Relaxed structures: MgBC

One point defect at a time was put into MgBC: B vacancy; C-on-B antisite. The perfect cell has 36 atoms. Its lattice was held, and the atoms relaxed.

A neutral B vacancy in MgBC (P-6m2), 36-atom cell, relaxed in PBEsol (VASP):
{"group": "R32", "cell": {"a": 9.86, "c": 11.109}, "sites": [["B", "6c", 0, 0, 0.3226], ["B", "9d", 0, 0.5028, 0], ["B", "18f", 0.0098, 0.5001, 0.3355], ["C", "9d", 0, 0.1862, 0], ["C", "9d", 0, 0.6668, 0], ["C", "18f", 0.0057, 0.1654, 0.3304], ["Mg", "9e", 0, 0.3332, 0.5], ["Mg", "9e", 0, 0.8322, 0.5], ["Mg", "18f", 0.0001, 0.8405, 0.1422]]}

A neutral C-on-B antisite in MgBC (P-6m2), 36-atom cell, relaxed in PBEsol (VASP):
{"group": "R3", "cell": {"a": 9.86, "c": 11.109}, "sites": [["B", "3a", 0, 0, 0.5063], ["B", "3a", 0, 0, 0.8361], ["B", "9b", 0.0038, 0.5036, 0.8345], ["B", "9b", 0.1653, 0.3333, 0.4991], ["B", "9b", 0.1672, 0.8301, 0.8328], ["C", "3a", 0, 0, 0.1851], ["C", "9b", 0.0004, 0.1598, 0.1611], ["C", "9b", 0.0004, 0.667, 0.4978], ["C", "9b", 0.0015, 0.1697, 0.829], ["C", "9b", 0.1663, 0.4977, 0.1652], ["Mg", "9b", 0.0002, 0.8344, 0.337], ["Mg", "9b", 0.0006, 0.8337, 0.9971], ["Mg", "9b", 0.0013, 0.3346, 0.6651], ["Mg", "9b", 0.1669, 0.6675, 0.3339]]}
